Relaxed structures: Lu2CoAl8

In Lu2CoAl8, one Lu atom in 6 was replaced by Ti, Nb or La. All runs used one cell of 33 atoms, in which the atoms and the lattice relaxed.

Lu2CoAl8 (Cmmm), relaxed in PBEsol (VASP):
{"group": "Cmmm", "cell": {"a": 5.847, "b": 5.86, "c": 10.926}, "sites": [["Al", "4f", 0.25, 0.25, 0.5], ["Al", "4l", 0, 0.5, 0.3065], ["Al", "8m", 0.25, 0.25, 0.118], ["Co", "2a", 0, 0, 0], ["Lu", "4k", 0, 0, 0.3078]]}

Ti substituting for Lu in Lu2CoAl8 (Cmmm), 1 in 6, relaxed in PBEsol (VASP):
{"group": "Cmm2", "cell": {"a": 5.827, "b": 17.458, "c": 10.831}, "sites": [["Al", "2b", 0, 0.5, 0.3093], ["Al", "2b", 0, 0.5, 0.693], ["Al", "4c", 0.25, 0.25, 0.118], ["Al", "4c", 0.25, 0.25, 0.5001], ["Al", "4c", 0.25, 0.25, 0.8813], ["Al", "4e", 0, 0.163, 0.6928], ["Al", "4e", 0, 0.1666, 0.3067], ["Al", "8f", 0.2464, 0.0808, 0.5055], ["Al", "8f", 0.248, 0.0814, 0.878], ["Al", "8f", 0.2499, 0.4165, 0.1169], ["Co", "2a", 0, 0, 0.9989], ["Co", "4e", 0, 0.3339, 0.9974], ["Lu", "2a", 0, 0, 0.3077], ["Lu", "4e", 0, 0.3319, 0.6918], ["Lu", "4e", 0, 0.3343, 0.3103], ["Ti", "2a", 0, 0, 0.6926]]}

Nb substituting for Lu in Lu2CoAl8 (Cmmm), 1 in 6, relaxed in PBEsol (VASP):
{"group": "Cmm2", "cell": {"a": 5.821, "b": 17.472, "c": 10.828}, "sites": [["Al", "2b", 0, 0.5, 0.3098], ["Al", "2b", 0, 0.5, 0.6932], ["Al", "4c", 0.25, 0.25, 0.1181], ["Al", "4c", 0.25, 0.25, 0.5002], ["Al", "4c", 0.25, 0.25, 0.8813], ["Al", "4e", 0, 0.1639, 0.6931], ["Al", "4e", 0, 0.1667, 0.3064], ["Al", "8f", 0.2472, 0.081, 0.5046], ["Al", "8f", 0.2492, 0.0815, 0.8788], ["Al", "8f", 0.2495, 0.0836, 0.1173], ["Co", "2a", 0, 0, 0.9977], ["Co", "4e", 0, 0.3338, 0.9975], ["Lu", "2a", 0, 0, 0.308], ["Lu", "4e", 0, 0.3322, 0.6914], ["Lu", "4e", 0, 0.3342, 0.3104], ["Nb", "2a", 0, 0, 0.692]]}

La substituting for Lu in Lu2CoAl8 (Cmmm), 1 in 6, relaxed in PBEsol (VASP):
{"group": "Cmm2", "cell": {"a": 5.889, "b": 17.624, "c": 10.995}, "sites": [["Al", "2b", 0, 0.5, 0.305], ["Al", "2b", 0, 0.5, 0.6951], ["Al", "4c", 0.25, 0.25, 0.1178], ["Al", "4c", 0.25, 0.25, 0.4995], ["Al", "4c", 0.25, 0.25, 0.8828], ["Al", "4e", 0, 0.1666, 0.3063], ["Al", "4e", 0, 0.1699, 0.6937], ["Al", "8f", 0.2462, 0.4146, 0.4949], ["Al", "8f", 0.2482, 0.4153, 0.8857], ["Al", "8f", 0.2498, 0.4168, 0.1193], ["Co", "2a", 0, 0, 0.0022], ["Co", "4e", 0, 0.3328, 0.0023], ["La", "2a", 0, 0, 0.6903], ["Lu", "2a", 0, 0, 0.3073], ["Lu", "4e", 0, 0.3323, 0.3053], ["Lu", "4e", 0, 0.3344, 0.6925]]}
